Crystal record: Ba3GeS4 (P4/mmm)

Ba3GeS4 was derived from Ba3SnS4 (P4/mmm) by replacing Sn by Ge.

Structure relaxed by r2SCAN in the program VASP. Also run on that structure: the hybrid HSE06 (PySCF). Relaxed separately: PBEsol (Quantum ESPRESSO) and the machine-learned potential PET-OMat-S.

Computing times, on virtual CPUs of a shared Intel Xeon server
Method | k-points | One run
r2SCAN (VASP) | 6×6×2 | not given
r2SCAN (GPAW) | 6×6×2 | 4 min on 4 CPUs
PBEsol (Quantum ESPRESSO) | 6×6×2 | not given
mBJ (VASP) | 6×6×2 | not given
DD-PBE0 (VASP) | 4×4×1 | not given
HSE06 (PySCF) | 4×4×1 | not given
PET-OMat-S | n/a | under 1 s on 1 CPU
One run is the wall time to compute the 8-atom cell from scratch, at fixed geometry with those k-points, plus any analysis of its bands, orbitals and charges, which differs between methods. One run of DD-PBE0 (VASP) leaves out the run for its permittivity.

A machine-learned potential finds that this structure, once disturbed, distorts and gains at least 114 meV per atom. The formation energy's elemental references include the S8 molecule.

Property | r2SCAN | HSE06 | PBEsol | PET-OMat-S
Band gap (eV) | 1.54 | 1.96 | 1.34 | n/a
Formation energy (eV/atom) | −1.737 | n/a | −1.549 | −1.509
Volume per atom (Å³) | 30.39 | n/a | 29.33 | 30.97
Bulk modulus (GPa) | n/a | n/a | n/a | 42
Harmonic-mean electron mass (m_e) | 0.281 | n/a | 0.265 | n/a
Harmonic-mean hole mass (m_e) | 0.38 | n/a | 0.37 | n/a

In r2SCAN the gap is direct; the valence edge is mainly S p and Ge s; the conduction edge is mainly Ge p.

At 0 K, PET-OMat-S finds it unstable, with imaginary vibration at the zone centre (down to 181i cm⁻¹).

The crystal is tetragonal (P4/mmm). Its primitive cell in POSCAR format:
Ba3GeS4
1.0
4.4284 0 0
0 4.4284 0
0 0 12.3956
S Ge Ba
4 1 3
Direct
0.5 0.5 0
0.5 0.5 0.5
0 0 0.2692
0 0 0.7308
0 0 0.5
0 0 0
0.5 0.5 0.2613
0.5 0.5 0.7387

Ba has 6 S at 2.96 to 3.34 Å; Ge has 6 S at 2.86 to 3.13 Å.